Relaxed structures: H4NF

Shear strain was applied to H4NF between [1-100] and [0001]. The strain is the decrease of the right angle between them, in hundredths of a radian. Only the atoms relaxed in the strained cells.

H4NF (P63mc), relaxed in PBE (VASP):
{"group": "P6_3mc", "cell": {"a": 4.445, "c": 7.214}, "sites": [["F", "2b", "1/3", "2/3", 0.998], ["H", "2b", "1/3", "2/3", 0.2288], ["H", "6c", 0.0758, 0.5379, 0.423], ["N", "2b", "1/3", "2/3", 0.3745]]}

H4NF (P63mc), relaxed in PBEsol (GPAW):
{"group": "P6_3mc", "cell": {"a": 4.371, "c": 7.098}, "sites": [["F", "2b", "1/3", "2/3", 0.9982], ["H", "2b", "1/3", "2/3", 0.2255], ["H", "6c", 0.0699, 0.535, 0.424], ["N", "2b", "1/3", "2/3", 0.3745]]}

H4NF (P63mc), relaxed in vdW-DF-cx (SIESTA):
{"group": "P6_3mc", "cell": {"a": 4.42, "c": 7.117}, "sites": [["F", "2b", "1/3", "2/3", 0.9963], ["H", "2b", "1/3", "2/3", 0.2247], ["H", "6c", 0.0695, 0.5348, 0.4247], ["N", "2b", "1/3", "2/3", 0.3751]]}

H4NF (P63mc), +2.25% shear strain between [1-100] and [0001], relaxed in PBE (VASP):
{"group": "Cm", "cell": {"a": 7.7, "b": 4.445, "c": 7.214, "beta": 91.29}, "sites": [["F", "2a", 0.1681, 0.5, 0.9981], ["F", "2a", 0.3346, 0, 0.4981], ["H", "2a", 0.038, 0.5, 0.4218], ["H", "2a", 0.1652, 0.5, 0.2288], ["H", "2a", 0.332, 0, 0.7288], ["H", "2a", 0.4624, 0, 0.924], ["H", "4b", 0.2311, 0.3068, 0.4235], ["H", "4b", 0.2692, 0.1931, 0.9224], ["N", "2a", 0.1661, 0.5, 0.3745], ["N", "2a", 0.3329, 0, 0.8745]]}

H4NF (P63mc), +2.25% shear strain between [1-100] and [0001], relaxed in PBEsol (GPAW):
{"group": "Cm", "cell": {"a": 7.571, "b": 4.371, "c": 7.099, "beta": 91.29}, "sites": [["F", "2a", 0.1683, 0.5, 0.9982], ["F", "2a", 0.3347, 0, 0.4982], ["H", "2a", 0.035, 0.5, 0.4228], ["H", "2a", 0.1652, 0.5, 0.2255], ["H", "2a", 0.332, 0, 0.7256], ["H", "2a", 0.4654, 0, 0.9251], ["H", "4b", 0.2325, 0.3024, 0.4245], ["H", "4b", 0.2678, 0.1975, 0.9235], ["N", "2a", 0.166, 0.5, 0.3744], ["N", "2a", 0.3329, 0, 0.8745]]}

H4NF (P63mc), +2.25% shear strain between [1-100] and [0001], relaxed in vdW-DF-cx (SIESTA):
{"group": "Cm", "cell": {"a": 7.656, "b": 4.42, "c": 7.119, "beta": 91.29}, "sites": [["F", "2a", 0.1682, 0.5, 0.9964], ["F", "2a", 0.3344, 0, 0.4964], ["H", "2a", 0.0348, 0.5, 0.4234], ["H", "2a", 0.1653, 0.5, 0.2247], ["H", "2a", 0.332, 0, 0.7248], ["H", "2a", 0.4657, 0, 0.9258], ["H", "4b", 0.2326, 0.3021, 0.4252], ["H", "4b", 0.2677, 0.1978, 0.9242], ["N", "2a", 0.166, 0.5, 0.375], ["N", "2a", 0.333, 0, 0.8751]]}

H4NF (P63mc), +4.5% shear strain between [1-100] and [0001], relaxed in PBE (VASP):
{"group": "Cm", "cell": {"a": 7.701, "b": 4.445, "c": 7.216, "beta": 92.58}, "sites": [["F", "2a", 0.1694, 0.5, 0.9982], ["F", "2a", 0.3361, 0, 0.4982], ["H", "2a", 0.0384, 0.5, 0.4206], ["H", "2a", 0.1639, 0.5, 0.2287], ["H", "2a", 0.3304, 0, 0.7287], ["H", "2a", 0.4625, 0, 0.9252], ["H", "4b", 0.2315, 0.3067, 0.4241], ["H", "4b", 0.2692, 0.193, 0.9218], ["N", "2a", 0.1658, 0.5, 0.3745], ["N", "2a", 0.3323, 0, 0.8745]]}

H4NF (P63mc), +4.5% shear strain between [1-100] and [0001], relaxed in PBEsol (GPAW):
{"group": "Cm", "cell": {"a": 7.573, "b": 4.371, "c": 7.101, "beta": 92.58}, "sites": [["F", "2a", 0.1696, 0.5, 0.9983], ["F", "2a", 0.3364, 0, 0.4983], ["H", "2a", 0.0354, 0.5, 0.4217], ["H", "2a", 0.164, 0.5, 0.2255], ["H", "2a", 0.3304, 0, 0.7255], ["H", "2a", 0.4654, 0, 0.9262], ["H", "4b", 0.2329, 0.3023, 0.4251], ["H", "4b", 0.2676, 0.1975, 0.9229], ["N", "2a", 0.1657, 0.5, 0.3745], ["N", "2a", 0.3321, 0, 0.8744]]}

H4NF (P63mc), +4.5% shear strain between [1-100] and [0001], relaxed in vdW-DF-cx (SIESTA):
{"group": "Cm", "cell": {"a": 7.658, "b": 4.42, "c": 7.121, "beta": 92.58}, "sites": [["F", "2a", 0.1693, 0.5, 0.9965], ["F", "2a", 0.336, 0, 0.4964], ["H", "2a", 0.0352, 0.5, 0.4224], ["H", "2a", 0.1641, 0.5, 0.2247], ["H", "2a", 0.3305, 0, 0.7247], ["H", "2a", 0.4657, 0, 0.9269], ["H", "4b", 0.233, 0.302, 0.4259], ["H", "4b", 0.2676, 0.1978, 0.9235], ["N", "2a", 0.1657, 0.5, 0.375], ["N", "2a", 0.3323, 0, 0.875]]}

H4NF (P63mc), +6.75% shear strain between [1-100] and [0001], relaxed in PBE (VASP):
{"group": "Cm", "cell": {"a": 7.704, "b": 4.445, "c": 7.218, "beta": 93.87}, "sites": [["F", "2a", 0.1708, 0.5, 0.9983], ["F", "2a", 0.3375, 0, 0.4983], ["H", "2a", 0.0386, 0.5, 0.4195], ["H", "2a", 0.1626, 0.5, 0.2287], ["H", "2a", 0.3289, 0, 0.7286], ["H", "2a", 0.4627, 0, 0.9262], ["H", "4b", 0.2317, 0.3066, 0.4247], ["H", "4b", 0.2692, 0.193, 0.9213], ["N", "2a", 0.1653, 0.5, 0.3745], ["N", "2a", 0.3317, 0, 0.8744]]}

H4NF (P63mc), +6.75% shear strain between [1-100] and [0001], relaxed in PBEsol (GPAW):
{"group": "Cm", "cell": {"a": 7.575, "b": 4.371, "c": 7.103, "beta": 93.87}, "sites": [["F", "2a", 0.1712, 0.5, 0.9985], ["F", "2a", 0.3377, 0, 0.4985], ["H", "2a", 0.0353, 0.5, 0.4204], ["H", "2a", 0.1626, 0.5, 0.2254], ["H", "2a", 0.329, 0, 0.7254], ["H", "2a", 0.4658, 0, 0.9272], ["H", "4b", 0.233, 0.3023, 0.4257], ["H", "4b", 0.2679, 0.1975, 0.9224], ["N", "2a", 0.165, 0.5, 0.3744], ["N", "2a", 0.3317, 0, 0.8744]]}

H4NF (P63mc), +6.75% shear strain between [1-100] and [0001], relaxed in vdW-DF-cx (SIESTA):
{"group": "Cm", "cell": {"a": 7.66, "b": 4.42, "c": 7.123, "beta": 93.87}, "sites": [["F", "2a", 0.1708, 0.5, 0.9967], ["F", "2a", 0.3372, 0, 0.4966], ["H", "2a", 0.0352, 0.5, 0.4211], ["H", "2a", 0.1627, 0.5, 0.2246], ["H", "2a", 0.3291, 0, 0.7246], ["H", "2a", 0.4661, 0, 0.9279], ["H", "4b", 0.2331, 0.3019, 0.4264], ["H", "4b", 0.2679, 0.1977, 0.923], ["N", "2a", 0.1651, 0.5, 0.375], ["N", "2a", 0.3319, 0, 0.875]]}
